Crystal record: TaW3S4Te4 (Pm)

TaW3S4Te4 was modelled from TaMo3S4Te4 (Pm; itself made from MoS2 by substitution) by replacing Mo by W.

r2SCAN+D3(BJ): meta-GGA DFT (VASP), gave the structure

Computing times, on virtual CPUs of a shared AMD EPYC server
Method | k-points | One run
r2SCAN+D3(BJ) (VASP) | 5×9×2 | not given
r2SCAN+D3(BJ) (GPAW) | 5×9×2 | 3.7 min on 8 CPUs
One run is the wall time to compute the 12-atom cell from scratch, at fixed geometry with those k-points, plus any analysis of its bands, orbitals and charges, which differs between methods.

The formation energy's elemental references include the S8 molecule. The density of states is a broadened average over interpolated bands, and can be 20% or more from the value at the Fermi level itself.

data_TaW3S4Te4
_symmetry_space_group_name_H-M 'Pm'
_symmetry_Int_Tables_number 6
_cell_length_a 5.836
_cell_length_b 3.357
_cell_length_c 13.617
_cell_angle_alpha 90
_cell_angle_beta 90.29
_cell_angle_gamma 90
loop_
_atom_site_label
_atom_site_fract_x
_atom_site_fract_y
_atom_site_fract_z
S1 0.6695 0.5 0.624
S2 0.8335 0 0.365
S3 0.1665 0 0.6244
S4 0.3264 0.5 0.1523
W1 0.8362 0 0.7321
W2 0.1615 0 0.2574
W3 0.3361 0.5 0.731
Te1 0.6691 0.5 0.8705
Te2 0.8359 0 0.1123
Te3 0.3283 0.5 0.4008
Te4 0.1726 0 0.8708
Ta1 0.6645 0.5 0.2593

Formation energy (eV/atom): r2SCAN+D3(BJ) gives −0.555
Volume per atom (Å³): r2SCAN+D3(BJ) gives 22.23
Density of states within 0.4 eV of E_F (states/eV per atom): r2SCAN+D3(BJ) gives 0.28

It has no band gap in r2SCAN+D3(BJ), and the states at the Fermi level are mainly W d and Ta d.